Relaxed structures: Fe5PtPd4

The amount of Li in Fe5PtPd4 was varied, by putting it in place of one Pd atom (site 1 of 2) in cells of 20 and 10 atoms. In each cell the atoms and the lattice relaxed.

Fe5PtPd4 (P4/mmm), spin-polarized, relaxed in HSEsol:
{"group": "P4/mmm", "cell": {"a": 2.727, "c": 18.418}, "sites": [["Fe", "1b", 0, 0, 0.5], ["Fe", "2g", 0, 0, 0.1], ["Fe", "2g", 0, 0, 0.3003], ["Pd", "2h", 0.5, 0.5, 0.2006], ["Pd", "2h", 0.5, 0.5, 0.4], ["Pt", "1c", 0.5, 0.5, 0]]}

Li substituting for Pd (site 1 of 2) in Fe5PtPd4 (P4/mmm), 12.5% Li, spin-polarized, relaxed in PBEsol:
20
Lattice="-2.6565 2.6565 0 -2.6565 -2.6565 0 2.6565 0 18.6061" pbc="T T T"
Fe -2.657 0 1.858
Fe 0 0 1.858
Pd -1.328 -1.328 3.728
Pd -1.328 1.328 3.727
Fe -2.657 0 5.587
Fe 0 0 5.587
Pd -1.328 1.328 7.449
Pd -1.328 -1.328 7.453
Fe -2.657 0 9.313
Fe 0 0 9.313
Pd -1.328 -1.328 11.182
Pd -1.328 1.328 11.18
Fe -2.657 0 13.031
Fe 0 0 13.031
Li -1.328 -1.328 14.878
Pd -1.328 1.328 14.871
Fe -2.657 0 16.726
Fe 0 0 16.726
Pt -1.328 -1.328 18.583
Pt -1.328 1.328 18.586

Li substituting for Pd (site 1 of 2) in Fe5PtPd4 (P4/mmm), 12.5% Li, spin-polarized, relaxed in r2SCAN:
20
Lattice="-2.7005 2.7005 0 -2.7005 -2.7005 0 2.7005 0 18.7166" pbc="T T T"
Fe -2.7 0 1.862
Fe 0 0 1.862
Pd -1.35 -1.35 3.747
Pd -1.35 1.35 3.751
Fe -2.7 0 5.619
Fe 0 0 5.619
Pd -1.35 -1.35 7.49
Pd -1.35 1.35 7.492
Fe -2.7 0 9.368
Fe 0 0 9.368
Pd -1.35 1.35 11.245
Pd -1.35 -1.35 11.251
Fe -2.7 0 13.107
Fe 0 0 13.107
Li -1.35 -1.35 14.968
Pd -1.35 1.35 14.961
Fe -2.7 0 16.836
Fe 0 0 16.836
Pt -1.35 -1.35 18.692
Pt -1.35 1.35 18.702

Li substituting for Pd (site 1 of 2) in Fe5PtPd4 (P4/mmm), 25% Li, spin-polarized, relaxed in PBEsol:
10
Lattice="2.6488 0 0 0 2.6488 0 0 0 18.8191" pbc="T T T"
Pt 1.324 1.324 0.021
Fe 0 0 1.908
Pd 1.324 1.324 3.785
Fe 0 0 5.651
Pd 1.324 1.324 7.521
Fe 0 0 9.389
Pd 1.324 1.324 11.265
Fe 0 0 13.11
Li 1.324 1.324 15.05
Fe 0 0 16.986

Li substituting for Pd (site 1 of 2) in Fe5PtPd4 (P4/mmm), 25% Li, spin-polarized, relaxed in r2SCAN:
10
Lattice="2.6919 0 0 0 2.6919 0 0 0 19.1189" pbc="T T T"
Pt 1.346 1.346 0.09
Fe 0 0 1.971
Pd 1.346 1.346 3.861
Fe 0 0 5.738
Pd 1.346 1.346 7.619
Fe 0 0 9.5
Pd 1.346 1.346 11.379
Fe 0 0 13.243
Li 1.346 1.346 15.29
Fe 0 0 17.343

Li substituting for Pd (site 1 of 2) in Fe5PtPd4 (P4/mmm), 25% Li, spin-polarized, relaxed in HSE06:
10
Lattice="2.7478 0 0 0 2.7478 0 0 0 19.301" pbc="T T T"
Pt 1.374 1.374 0.175
Fe 0 0 2.037
Pd 1.374 1.374 3.915
Fe 0 0 5.786
Pd 1.374 1.374 7.661
Fe 0 0 9.534
Pd 1.374 1.374 11.407
Fe 0 0 13.269
Li 1.374 1.374 15.449
Fe 0 0 17.621

Li substituting for Pd (site 1 of 2) in Fe5PtPd4 (P4/mmm), 25% Li, spin-polarized, relaxed in HSEsol:
10
Lattice="2.6924 0 0 0 2.6924 0 0 0 19.2282" pbc="T T T"
Pt 1.346 1.346 0.166
Fe 0 0 2.039
Pd 1.346 1.346 3.917
Fe 0 0 5.773
Pd 1.346 1.346 7.635
Fe 0 0 9.503
Pd 1.346 1.346 11.365
Fe 0 0 13.219
Li 1.346 1.346 15.376
Fe 0 0 17.534
